Relaxed structures: La2WTe6

In La2WTe6 at 1.5 GPa, every La atom was replaced by Nd, Lu or Bi. Each began in the structure of La2WTe6, and the atoms and the lattice relaxed at 1.5 GPa within its symmetry.

Lu2WTe6 (R-3), at 1.5 GPa, relaxed in PBE (VASP):
{"group": "R-3", "cell": {"a": 6.96, "c": 19.341}, "sites": [["Lu", "6c", 0, 0, 0.1692], ["Te", "18f", 0.0108, 0.3173, 0.5916], ["W", "3a", 0, 0, 0]]}

Bi2WTe6 (R-3), at 1.5 GPa, relaxed in PBE (VASP):
{"group": "R-3", "cell": {"a": 7.49, "c": 17.399}, "sites": [["Bi", "6c", 0, 0, 0.3321], ["Te", "18f", 0.003, 0.7072, 0.0934], ["W", "3a", 0, 0, 0]]}
